Orthorhombic PdAuNiIn from first principles

This crystal was built from PdAuCuIn (Pmmm) by replacing Cu by Ni.

Method
Structure relaxed by r2SCAN in our DFT code. Relaxed separately: PBEsol (our DFT code).

Computing times, on virtual CPUs of a shared AMD EPYC server
Method | k-points | One run
r2SCAN (our DFT code) | 10×11×10 | 73 s on 1 CPU
PBEsol (our DFT code) | 10×11×10 | 53 s on 1 CPU
MS-B86bl (VASP) | 10×11×10 | not given
TPSS (VASP) | 10×11×10 | not given
HSE06 (our DFT code) | 8×9×8 | 1.8 min on 4 CPUs
HSEsol+SOC (our DFT code) | 8×9×8 | 2.4 min on 16 CPUs
One run is the wall time to compute the 4-atom cell from scratch, at fixed geometry with those k-points, plus any analysis of its bands, orbitals and charges, which differs between methods.

The properties listed below are for a state with no moment on Ni. The plasma energy is the unscreened one, from the bands' slopes on the Fermi surface, which was sampled on a fine grid of its own, and not on the k-mesh. It is not the plasmon's energy, which is shifted by transitions between bands. Among metals that have been measured, Drude fits to optical data mostly come within 10% of such values for simple and noble metals. They are up to about 40% lower for transition metals and their compounds, and lower still for strongly correlated ones. The mean over directions is a root mean square. Spin-orbit coupling can matter with Au: in tests on metals with 5d elements, it lowered the plasma energy by 5% typically and 17% at most. The resistivity is only the part that phonons cause in a perfect, ordered crystal, by the Boltzmann equation with harmonic phonons and no thermal expansion. In tests, half of 74 compounds measured 1.1 to 2 times r2SCAN's value, or 1.2 to 2.1 times PBEsol's, in part from their defects. A quarter measured more, carbides often several times as much, and a few about a third less than was computed. Spin-orbit coupling is left out, and can matter with Au: in tests with Ta, W, Re, Ir and Pt, leaving it out put the resistivity 4 to 36% low. The mean over directions is the inverse of the mean conductivity, and is near a polycrystal's value.

Properties
Method | Formation energy (eV/atom) | Volume per atom (Å³) | Resistivity from phonons at 300 K (mean over directions), in μΩ cm | Drude plasma energy (mean over directions), in eV
r2SCAN | −0.260 | 15.56 | 11.21 | 3.70
PBEsol | −0.269 | 15.26 | 10.78 | 3.56

It has no band gap in r2SCAN. It has none in HSE06 or HSEsol+SOC either. Local-orbital BLYP in the program SIESTA disagrees on the volume per atom, giving 17.30 Å³.

Stability
At 0 K, r2SCAN finds no imaginary vibration in a supercell of 144 atoms.

Structure
The crystal is orthorhombic (Pmmm). Its primitive cell in JSON:
{"lattice_angstrom": [[4.0128, 0.0, 0.0], [0.0, 3.7818, 0.0], [0.0, 0.0, 4.1004]], "species": ["Ni", "Pd", "In", "Au"], "fractional": [[0.5, 0.0, 0.5], [0.0, 0.0, 0.0], [0.5, 0.5, 0.0], [0.0, 0.5, 0.5]]}